Relaxed structures: Cd6S3SeTe2

A uniaxial stress strained Cd6S3SeTe2 along [11-20]. Positive strain is tensile. Indices refer to the conventional cell of the ordered crystal (P3m1). The atoms and the rest of the lattice relaxed, so that the only stress is the imposed one.

Cd6S3SeTe2 (P3m1), -1.5% uniaxial strain along [11-20], relaxed in PBEsol (VASP):
{"group": "Cm", "cell": {"a": 7.518, "b": 4.244, "c": 21.214, "beta": 90.04}, "sites": [["Cd", "2a", 0.1665, 0.5, 0.1494], ["Cd", "2a", 0.1667, 0.5, 0.502], ["Cd", "2a", 0.1673, 0.5, 0.844], ["Cd", "2a", 0.3319, 0, 0.6911], ["Cd", "2a", 0.3329, 0, 0.9967], ["Cd", "2a", 0.3343, 0, 0.3151], ["S", "2a", 0.1626, 0.5, 0.7242], ["S", "2a", 0.1634, 0.5, 0.0302], ["S", "2a", 0.3368, 0, 0.8771], ["Se", "2a", 0.3366, 0, 0.1916], ["Te", "2a", 0.1637, 0.5, 0.3709], ["Te", "2a", 0.3374, 0, 0.5579]]}

Cd6S3SeTe2 (P3m1), -0.75% uniaxial strain along [11-20], relaxed in PBEsol (VASP):
{"group": "Cm", "cell": {"a": 7.493, "b": 4.276, "c": 21.175, "beta": 90.02}, "sites": [["Cd", "2a", 0.1664, 0.5, 0.5022], ["Cd", "2a", 0.1665, 0.5, 0.1495], ["Cd", "2a", 0.1671, 0.5, 0.8441], ["Cd", "2a", 0.3326, 0, 0.6913], ["Cd", "2a", 0.3331, 0, 0.9968], ["Cd", "2a", 0.334, 0, 0.3152], ["S", "2a", 0.1646, 0.5, 0.7241], ["S", "2a", 0.1649, 0.5, 0.03], ["S", "2a", 0.3353, 0, 0.8769], ["Se", "2a", 0.335, 0, 0.1914], ["Te", "2a", 0.1652, 0.5, 0.3708], ["Te", "2a", 0.3353, 0, 0.5578]]}

Cd6S3SeTe2 (P3m1), +0.75% uniaxial strain along [11-20], relaxed in PBEsol (VASP):
{"group": "Cm", "cell": {"a": 7.429, "b": 4.341, "c": 21.113, "beta": 90.02}, "sites": [["Cd", "2a", 0.1658, 0.5, 0.6916], ["Cd", "2a", 0.1663, 0.5, 0.997], ["Cd", "2a", 0.1674, 0.5, 0.3154], ["Cd", "2a", 0.333, 0, 0.5024], ["Cd", "2a", 0.3333, 0, 0.1497], ["Cd", "2a", 0.3338, 0, 0.8444], ["S", "2a", 0.1687, 0.5, 0.8767], ["S", "2a", 0.3311, 0, 0.7239], ["S", "2a", 0.3315, 0, 0.0298], ["Se", "2a", 0.1685, 0.5, 0.1911], ["Te", "2a", 0.1687, 0.5, 0.5576], ["Te", "2a", 0.3318, 0, 0.3705]]}

Cd6S3SeTe2 (P3m1), +1.5% uniaxial strain along [11-20], relaxed in PBEsol (VASP):
{"group": "Cm", "cell": {"a": 7.403, "b": 4.373, "c": 21.072, "beta": 90.04}, "sites": [["Cd", "2a", 0.1649, 0.5, 0.6918], ["Cd", "2a", 0.1659, 0.5, 0.997], ["Cd", "2a", 0.1676, 0.5, 0.3155], ["Cd", "2a", 0.3333, 0, 0.5026], ["Cd", "2a", 0.3334, 0, 0.1498], ["Cd", "2a", 0.3342, 0, 0.8445], ["S", "2a", 0.1705, 0.5, 0.8766], ["S", "2a", 0.329, 0, 0.7238], ["S", "2a", 0.3298, 0, 0.0296], ["Se", "2a", 0.1702, 0.5, 0.1909], ["Te", "2a", 0.1709, 0.5, 0.5575], ["Te", "2a", 0.3302, 0, 0.3704]]}

Cd6S3SeTe2 (P3m1), +1.5% uniaxial strain along [11-20], other dimensions held, relaxed in PBEsol (VASP):
{"group": "Cm", "cell": {"a": 7.462, "b": 4.373, "c": 21.144, "beta": 90.0}, "sites": [["Cd", "2a", 0.1657, 0.5, 0.6916], ["Cd", "2a", 0.1664, 0.5, 0.997], ["Cd", "2a", 0.1677, 0.5, 0.3156], ["Cd", "2a", 0.333, 0, 0.5026], ["Cd", "2a", 0.3332, 0, 0.1499], ["Cd", "2a", 0.3338, 0, 0.8444], ["S", "2a", 0.1689, 0.5, 0.8766], ["S", "2a", 0.3307, 0, 0.7238], ["S", "2a", 0.3312, 0, 0.0297], ["Se", "2a", 0.1687, 0.5, 0.191], ["Te", "2a", 0.1692, 0.5, 0.5573], ["Te", "2a", 0.3315, 0, 0.3703]]}
